Relaxed structures: BiRhF6

In BiRhF6, one Bi atom in 4 was replaced by Si, Sb or Hf. All runs used one cell of 32 atoms, in which the atoms and the lattice relaxed.

BiRhF6 (R-3), relaxed in r2SCAN+D3(BJ):
{"group": "R-3", "cell": {"a": 5.171, "c": 14.907}, "sites": [["Bi", "3a", 0, 0, 0], ["F", "18f", 0.0165, 0.3161, 0.4215], ["Rh", "3b", 0, 0, 0.5]]}

Si substituting for Bi in BiRhF6 (R-3), 1 in 4, spin-polarized, relaxed in r2SCAN:
{"group": "R-3", "cell": {"a": 10.282, "c": 14.672}, "sites": [["Bi", "9e", 0, 0.5, 0], ["F", "18f", 0.0005, 0.6617, 0.1041], ["F", "18f", 0.0143, 0.8531, 0.5804], ["F", "18f", 0.0257, 0.1784, 0.7479], ["F", "18f", 0.0352, 0.8841, 0.9326], ["Rh", "3b", 0, 0, 0.5], ["Rh", "9d", 0, 0.5, 0.5], ["Si", "3a", 0, 0, 0]]}

Si substituting for Bi in BiRhF6 (R-3), 1 in 4, spin-polarized, relaxed in PBEsol:
{"group": "R-3", "cell": {"a": 10.383, "c": 14.503}, "sites": [["Bi", "9e", 0, 0.5, 0], ["F", "18f", 0.0025, 0.3416, 0.8952], ["F", "18f", 0.0118, 0.8534, 0.5805], ["F", "18f", 0.0265, 0.1818, 0.7472], ["F", "18f", 0.0403, 0.888, 0.9315], ["Rh", "3b", 0, 0, 0.5], ["Rh", "9d", 0, 0.5, 0.5], ["Si", "3a", 0, 0, 0]]}

Si substituting for Bi in BiRhF6 (R-3), 1 in 4, spin-polarized, relaxed in r2SCAN+D3(BJ):
{"group": "R-3", "cell": {"a": 10.173, "c": 14.66}, "sites": [["Bi", "9e", 0, 0.5, 0], ["F", "18f", 0.0009, 0.6714, 0.4367], ["F", "18f", 0.0174, 0.8534, 0.5805], ["F", "18f", 0.0257, 0.1752, 0.7483], ["F", "18f", 0.0322, 0.8805, 0.9327], ["Rh", "3b", 0, 0, 0.5], ["Rh", "9d", 0, 0.5, 0.5], ["Si", "3a", 0, 0, 0]]}

Sb substituting for Bi in BiRhF6 (R-3), 1 in 4, relaxed in r2SCAN:
{"group": "R-3", "cell": {"a": 10.476, "c": 14.862}, "sites": [["Bi", "9e", 0, 0.5, 0], ["F", "18f", 0.0009, 0.3442, 0.5747], ["F", "18f", 0.0051, 0.8501, 0.5788], ["F", "18f", 0.0181, 0.1798, 0.7535], ["F", "18f", 0.0186, 0.8388, 0.9148], ["Rh", "3b", 0, 0, 0.5], ["Rh", "9d", 0, 0.5, 0.5], ["Sb", "3a", 0, 0, 0]]}

Sb substituting for Bi in BiRhF6 (R-3), 1 in 4, relaxed in PBEsol:
{"group": "R-3", "cell": {"a": 10.659, "c": 14.692}, "sites": [["Bi", "9e", 0, 0.5, 0], ["F", "18f", 0.0004, 0.1502, 0.4212], ["F", "18f", 0.0045, 0.6559, 0.4254], ["F", "18f", 0.0181, 0.1854, 0.7531], ["F", "18f", 0.0242, 0.8447, 0.9147], ["Rh", "3b", 0, 0, 0.5], ["Rh", "9d", 0, 0.5, 0.5], ["Sb", "3a", 0, 0, 0]]}

Sb substituting for Bi in BiRhF6 (R-3), 1 in 4, relaxed in r2SCAN+D3(BJ):
{"group": "R-3", "cell": {"a": 10.33, "c": 14.869}, "sites": [["Bi", "9e", 0, 0.5, 0], ["F", "18f", 0.0055, 0.345, 0.575], ["F", "18f", 0.0094, 0.8507, 0.5788], ["F", "18f", 0.0144, 0.8338, 0.9149], ["F", "18f", 0.0184, 0.1758, 0.7538], ["Rh", "3b", 0, 0, 0.5], ["Rh", "9d", 0, 0.5, 0.5], ["Sb", "3a", 0, 0, 0]]}

Hf substituting for Bi in BiRhF6 (R-3), 1 in 4, spin-polarized, relaxed in r2SCAN:
{"group": "R-3", "cell": {"a": 10.507, "c": 14.829}, "sites": [["Bi", "9e", 0, 0.5, 0], ["F", "18f", 0.0005, 0.6589, 0.4266], ["F", "18f", 0.0054, 0.8501, 0.5787], ["F", "18f", 0.0181, 0.1804, 0.7522], ["F", "18f", 0.0242, 0.8576, 0.9213], ["Hf", "3a", 0, 0, 0], ["Rh", "3b", 0, 0, 0.5], ["Rh", "9d", 0, 0.5, 0.5]]}

Hf substituting for Bi in BiRhF6 (R-3), 1 in 4, spin-polarized, relaxed in PBEsol:
{"group": "R-3", "cell": {"a": 10.748, "c": 14.623}, "sites": [["Bi", "9e", 0, 0.5, 0], ["F", "18f", 0.0018, 0.1502, 0.4212], ["F", "18f", 0.0067, 0.6819, 0.7609], ["F", "18f", 0.0188, 0.1881, 0.7512], ["F", "18f", 0.0338, 0.8671, 0.9206], ["Hf", "3a", 0, 0, 0], ["Rh", "3b", 0, 0, 0.5], ["Rh", "9d", 0, 0.5, 0.5]]}

Hf substituting for Bi in BiRhF6 (R-3), 1 in 4, spin-polarized, relaxed in r2SCAN+D3(BJ):
{"group": "R-3", "cell": {"a": 10.353, "c": 14.85}, "sites": [["Bi", "9e", 0, 0.5, 0], ["F", "18f", 0.0043, 0.342, 0.5739], ["F", "18f", 0.0098, 0.8505, 0.5786], ["F", "18f", 0.0185, 0.1763, 0.7524], ["F", "18f", 0.0197, 0.8527, 0.9213], ["Hf", "3a", 0, 0, 0], ["Rh", "3b", 0, 0, 0.5], ["Rh", "9d", 0, 0.5, 0.5]]}
